Crystal record: AlGa2B6 (R-3m)

AlGa2B6 was modelled from AlB2 (P6/mmm) by replacing 66.7% of the Al by Ga in an ordered pattern.

Method
Structure relaxed by r2SCAN in our DFT code. Also run on that structure: RPA@r2SCAN (VASP). Relaxed separately: the hybrid HSE06 (our DFT code) and PBEsol (our DFT code).

Computing times, on virtual CPUs of a shared AMD EPYC server
Method | k-points | One run
r2SCAN (our DFT code) | 8×8×8 | 21 s on 1 CPU
r2SCAN (GPAW) | 8×8×8 | not given
PBEsol (our DFT code) | 8×8×8 | 15 s on 1 CPU
r2SCAN-L (VASP) | 8×8×8 | not given
HSE06 (our DFT code) | 8×8×8 | 35 s on 4 CPUs
RPA@r2SCAN (VASP) | n/a | not given
One run is the wall time to compute the 9-atom cell from scratch, at fixed geometry with those k-points, plus any analysis of its bands, orbitals and charges, which differs between methods. The RPA's time for a cell covers about twenty starts of its program, on the primitive cell and several k-meshes, which count as one run.

The RPA's numerical error is about 5 meV per atom in a crystal with a clear gap and 15 in one without, or at times three times that, so it doesn't resolve smaller differences. HSE06 tends to make a metal's bands too wide and its moments too large, so a GGA is often nearer to measurement. The density of states is a broadened average over interpolated bands, and can be 20% or more from the value at the Fermi level itself.

Structure
The crystal is trigonal (R-3m). Its primitive cell in fractional coordinates:
a, b, c = 4.56, 4.56, 4.56 Å; α, β, γ = 70.45°, 70.45°, 70.45°
B 0.8322 0.1667 0.5012
B 0.1667 0.5012 0.8322
B 0.5012 0.8322 0.1667
B 0.5012 0.1667 0.8322
B 0.8322 0.5012 0.1667
B 0.1667 0.8322 0.5012
Ga 0.0019 0.0019 0.0019
Ga 0.3315 0.3315 0.3315
Al 0.6667 0.6667 0.6667

Stability
At 0 K, r2SCAN finds no imaginary vibration at the zone centre. In r2SCAN it is unstable against its elements.

Properties
Property | r2SCAN | HSE06 | PBEsol | RPA@r2SCAN
Formation energy (eV/atom) | 0.270 | 0.249 | 0.212 | 0.237
Volume per atom (Å³) | 9.06 | 9.04 | 9.01 | n/a
Bulk modulus (GPa) | n/a | 175 | 173 | n/a
Density of states within 0.4 eV of E_F (states/eV per atom) | 0.13 | 0.12 | 0.14 | n/a
Shear modulus (GPa) | n/a | 83 | 77 | n/a

It has no band gap in r2SCAN. It has none in HSE06 either.